Relaxed structures: Mg2CdZnO4

One point defect at a time was put into Mg2CdZnO4: O vacancy (site 1 of 4); O vacancy (site 2 of 4); Zn vacancy. The perfect cell has 32 atoms. Its lattice was held, and the atoms relaxed.

Mg2CdZnO4 (Pmm2), relaxed in r2SCAN+D3(BJ)-ATM:
{"group": "Pmm2", "cell": {"a": 3.058, "b": 4.368, "c": 6.211}, "sites": [["Cd", "1d", 0.5, 0.5, 0.7511], ["Mg", "1a", 0, 0, 0.4913], ["Mg", "1d", 0.5, 0.5, 0.2503], ["O", "1b", 0, 0.5, 0.0269], ["O", "1b", 0, 0.5, 0.4729], ["O", "1c", 0.5, 0, 0.2528], ["O", "1c", 0.5, 0, 0.7422], ["Zn", "1a", 0, 0, 0.0127]]}

A neutral O vacancy (site 1 of 4) in Mg2CdZnO4 (Pmm2), 32-atom cell, relaxed in r2SCAN:
{"group": "Fmm2", "cell": {"a": 8.756, "b": 12.27, "c": 12.45}, "sites": [["Cd", "8c", 0, 0.1081, 0.1067], ["Cd", "8c", 0, 0.1278, 0.6286], ["Mg", "8b", 0.25, 0.25, 0.4966], ["Mg", "8c", 0, 0.1252, 0.3728], ["Mg", "8c", 0, 0.1332, 0.8697], ["Mg", "8d", 0.2338, 0, 0.4991], ["O", "4a", 0, 0, 0.2683], ["O", "4a", 0, 0, 0.4891], ["O", "4a", 0, 0, 0.7725], ["O", "8c", 0, 0.2443, 0.2593], ["O", "8c", 0, 0.2486, 0.4857], ["O", "16e", 0.2464, 0.1241, 0.8805], ["O", "16e", 0.2475, 0.127, 0.6258], ["Zn", "8b", 0.25, 0.25, 0.2511], ["Zn", "8d", 0.2464, 0, 0.2594]]}

A neutral O vacancy (site 1 of 4) in Mg2CdZnO4 (Pmm2), 32-atom cell, relaxed in PBEsol:
{"group": "Fmm2", "cell": {"a": 8.753, "b": 12.286, "c": 12.43}, "sites": [["Cd", "8c", 0, 0.1083, 0.1071], ["Cd", "8c", 0, 0.1277, 0.6285], ["Mg", "8b", 0.25, 0.25, 0.4971], ["Mg", "8c", 0, 0.1252, 0.3725], ["Mg", "8c", 0, 0.1331, 0.8693], ["Mg", "8d", 0.2342, 0, 0.4995], ["O", "4a", 0, 0, 0.2677], ["O", "4a", 0, 0, 0.489], ["O", "4a", 0, 0, 0.7721], ["O", "8c", 0, 0.244, 0.2584], ["O", "8c", 0, 0.2486, 0.4859], ["O", "16e", 0.2462, 0.1241, 0.8804], ["O", "16e", 0.2477, 0.1267, 0.6265], ["Zn", "8b", 0.25, 0.25, 0.2514], ["Zn", "8d", 0.2466, 0, 0.2589]]}

A neutral O vacancy (site 1 of 4) in Mg2CdZnO4 (Pmm2), 32-atom cell, relaxed in r2SCAN+D3(BJ)-ATM:
{"group": "Fmm2", "cell": {"a": 8.735, "b": 12.233, "c": 12.423}, "sites": [["Cd", "8c", 0, 0.1081, 0.1065], ["Cd", "8c", 0, 0.1277, 0.6287], ["Mg", "8b", 0.25, 0.25, 0.4967], ["Mg", "8c", 0, 0.1252, 0.3729], ["Mg", "8c", 0, 0.133, 0.8699], ["Mg", "8d", 0.2341, 0, 0.4991], ["O", "4a", 0, 0, 0.2681], ["O", "4a", 0, 0, 0.489], ["O", "4a", 0, 0, 0.7724], ["O", "8c", 0, 0.2442, 0.2593], ["O", "8c", 0, 0.2485, 0.4857], ["O", "16e", 0.2464, 0.1241, 0.8805], ["O", "16e", 0.2476, 0.1269, 0.6258], ["Zn", "8b", 0.25, 0.25, 0.2514], ["Zn", "8d", 0.2463, 0, 0.2591]]}

A neutral O vacancy (site 2 of 4) in Mg2CdZnO4 (Pmm2), 32-atom cell, relaxed in r2SCAN:
{"group": "Fmm2", "cell": {"a": 8.756, "b": 12.27, "c": 12.45}, "sites": [["Cd", "8b", 0.25, 0.25, 0.0012], ["Cd", "8d", 0.2499, 0, 0.0004], ["Mg", "8b", 0.25, 0.25, 0.2492], ["Mg", "8c", 0, 0.1253, 0.8731], ["Mg", "8c", 0, 0.1316, 0.3778], ["Mg", "8d", 0.2298, 0, 0.7489], ["O", "4a", 0, 0, 0.4784], ["O", "4a", 0, 0, 0.7518], ["O", "4a", 0, 0, 0.984], ["O", "8c", 0, 0.2433, 0.2505], ["O", "8c", 0, 0.25, 0.9928], ["O", "16e", 0.2369, 0.1251, 0.6375], ["O", "16e", 0.2481, 0.1247, 0.359], ["Zn", "8c", 0, 0.1032, 0.1503], ["Zn", "8c", 0, 0.1339, 0.6302]]}

A neutral O vacancy (site 2 of 4) in Mg2CdZnO4 (Pmm2), 32-atom cell, relaxed in PBEsol:
{"group": "Fmm2", "cell": {"a": 8.753, "b": 12.286, "c": 12.43}, "sites": [["Cd", "8b", 0.25, 0.25, 0.0011], ["Cd", "8d", 0.25, 0, 0.0004], ["Mg", "8b", 0.25, 0.25, 0.2488], ["Mg", "8c", 0, 0.1254, 0.8733], ["Mg", "8c", 0, 0.1315, 0.3781], ["Mg", "8d", 0.2311, 0, 0.7486], ["O", "4a", 0, 0, 0.48], ["O", "4a", 0, 0, 0.7517], ["O", "4a", 0, 0, 0.985], ["O", "8c", 0, 0.2439, 0.2506], ["O", "8c", 0, 0.2493, 0.9942], ["O", "16e", 0.2377, 0.125, 0.6371], ["O", "16e", 0.2475, 0.1246, 0.3592], ["Zn", "8c", 0, 0.104, 0.1483], ["Zn", "8c", 0, 0.1333, 0.6301]]}

A neutral O vacancy (site 2 of 4) in Mg2CdZnO4 (Pmm2), 32-atom cell, relaxed in r2SCAN+D3(BJ)-ATM:
{"group": "Fmm2", "cell": {"a": 8.735, "b": 12.233, "c": 12.423}, "sites": [["Cd", "8b", 0.25, 0.25, 0.0012], ["Cd", "8d", 0.2495, 0, 0.0004], ["Mg", "8b", 0.25, 0.25, 0.2491], ["Mg", "8c", 0, 0.1255, 0.8727], ["Mg", "8c", 0, 0.1314, 0.3778], ["Mg", "8d", 0.2306, 0, 0.7489], ["O", "4a", 0, 0, 0.4798], ["O", "4a", 0, 0, 0.7513], ["O", "4a", 0, 0, 0.9836], ["O", "8c", 0, 0.2439, 0.2507], ["O", "8c", 0, 0.2499, 0.9931], ["O", "16e", 0.2379, 0.1251, 0.6376], ["O", "16e", 0.2476, 0.1246, 0.359], ["Zn", "8c", 0, 0.1034, 0.1502], ["Zn", "8c", 0, 0.1333, 0.6299]]}

A neutral Zn vacancy in Mg2CdZnO4 (Pmm2), 32-atom cell, spin-polarized, relaxed in r2SCAN:
{"group": "Fmm2", "cell": {"a": 8.756, "b": 12.27, "c": 12.45}, "sites": [["Cd", "16e", 0.247, 0.1233, 0.8769], ["Mg", "4a", 0, 0, 0.2368], ["Mg", "4a", 0, 0, 0.7467], ["Mg", "8c", 0, 0.249, 0.246], ["Mg", "16e", 0.2453, 0.1245, 0.1244], ["O", "8b", 0.25, 0.25, 0.0124], ["O", "8b", 0.25, 0.25, 0.2393], ["O", "8c", 0, 0.124, 0.3713], ["O", "8c", 0, 0.1253, 0.6269], ["O", "8c", 0, 0.132, 0.1324], ["O", "8c", 0, 0.1338, 0.8617], ["O", "8d", 0.2201, 0, 0.5125], ["O", "8d", 0.2495, 0, 0.2369], ["Zn", "4a", 0, 0, 0.5097], ["Zn", "8c", 0, 0.2419, 0.0084]]}

A neutral Zn vacancy in Mg2CdZnO4 (Pmm2), 32-atom cell, spin-polarized, relaxed in PBEsol (doubtful):
{"group": "Fmm2", "cell": {"a": 8.753, "b": 12.286, "c": 12.43}, "sites": [["Cd", "16e", 0.2472, 0.1233, 0.8767], ["Mg", "4a", 0, 0, 0.2375], ["Mg", "4a", 0, 0, 0.7469], ["Mg", "8c", 0, 0.2491, 0.2464], ["Mg", "16e", 0.2457, 0.1243, 0.1237], ["O", "8b", 0.25, 0.25, 0.0119], ["O", "8b", 0.25, 0.25, 0.2396], ["O", "8c", 0, 0.124, 0.3714], ["O", "8c", 0, 0.126, 0.6273], ["O", "8c", 0, 0.1319, 0.1324], ["O", "8c", 0, 0.1341, 0.8633], ["O", "8d", 0.2213, 0, 0.5116], ["O", "8d", 0.2499, 0, 0.237], ["Zn", "4a", 0, 0, 0.5089], ["Zn", "8c", 0, 0.242, 0.0086]]}

A neutral Zn vacancy in Mg2CdZnO4 (Pmm2), 32-atom cell, spin-polarized, relaxed in r2SCAN+D3(BJ)-ATM:
{"group": "Fmm2", "cell": {"a": 8.735, "b": 12.233, "c": 12.423}, "sites": [["Cd", "16e", 0.247, 0.1233, 0.8769], ["Mg", "4a", 0, 0, 0.2369], ["Mg", "4a", 0, 0, 0.7468], ["Mg", "8c", 0, 0.249, 0.2459], ["Mg", "16e", 0.2451, 0.1244, 0.1243], ["O", "8b", 0.25, 0.25, 0.0125], ["O", "8b", 0.25, 0.25, 0.2393], ["O", "8c", 0, 0.1241, 0.3714], ["O", "8c", 0, 0.1253, 0.6269], ["O", "8c", 0, 0.1318, 0.1323], ["O", "8c", 0, 0.1336, 0.8619], ["O", "8d", 0.2206, 0, 0.5125], ["O", "8d", 0.2495, 0, 0.237], ["Zn", "4a", 0, 0, 0.5097], ["Zn", "8c", 0, 0.2419, 0.0083]]}
